Cr4ZnGa (P4/nmm)

Cr4ZnGa was built from Cr2Al (I4/mmm) by making a 2 + 2 superlattice of Al and Ga (001) planes, then replacing Al by Zn.

How was it computed?
r2SCAN: meta-GGA DFT, gave the structure
PET-OMat-S: machine-learned potential, relaxed for itself

Computing times, on virtual CPUs of a shared AMD EPYC server
Method | k-points | One run
r2SCAN | 11×11×2 | 3.3 min on 2 CPUs
r2SCAN+rVV10 | 11×11×2 | 2.1 min on 1 CPU
PET-OMat-S | n/a | under 1 s on 1 CPU
PBEsol+DMFT (w2dynamics) | 12×12×2 | not given
One run is the wall time to compute the 12-atom cell from scratch, at fixed geometry with those k-points, plus any analysis of its bands, orbitals and charges, which differs between methods. DMFT's k-points and times are for primitive cells, which can have fewer atoms, and one run covers its bands and all the iterations of its loop.

r2SCAN tends to overstate a metal's moments. Bulk Cr4ZnGa was computed with parallel spins. At its relaxed geometry under PBEsol, the lower of two antiparallel starts ends about 30 meV per magnetic atom lower, so the moment, gap and stability given are not the ground state's. That test may not hold for r2SCAN, which finds much larger moments.

Where are the atoms?
The crystal is tetragonal (P4/nmm). Its primitive cell in extended XYZ format, in Å:
12
Lattice="3.0013 0 0 0 3.0013 0 0 0 17.1448" pbc="T T T"
Ga 0 0 0.086
Ga 1.501 1.501 4.2
Zn 0 0 8.625
Zn 1.501 1.501 12.806
Cr 0 0 2.728
Cr 0 0 11.253
Cr 1.501 1.501 7.06
Cr 1.501 1.501 15.663
Cr 1.501 1.501 1.558
Cr 1.501 1.501 10.178
Cr 0 0 5.768
Cr 0 0 14.371

What does the calculation predict?
Property | Method and value
Formation energy (eV/atom) | PET-OMat-S gives 0.062
Volume per atom (Å³) | PET-OMat-S gives 12.82
Bulk modulus (GPa) | PET-OMat-S gives 78

The hybrid HSE12s in a DFT program has no result, as its electronic state failed the program's own checks. The hybrid HSE06 in a DFT program has no result, as its electronic state failed the program's own checks. Dynamical mean-field theory (PBEsol+DMFT in w2dynamics; U = 4.5 eV and J = 0.7 eV on Cr d) describes the paramagnet at 600 K. Such results depend on U and J. The paramagnet is a Fermi liquid. It has a mass enhancement of 1.6 and unscreened d moments of up to 0.8 μB.

What is known of its stability?
At 0 K, PBEsol in a DFT program finds it unstable in this magnetic order. In r2SCAN it is unstable against its elements.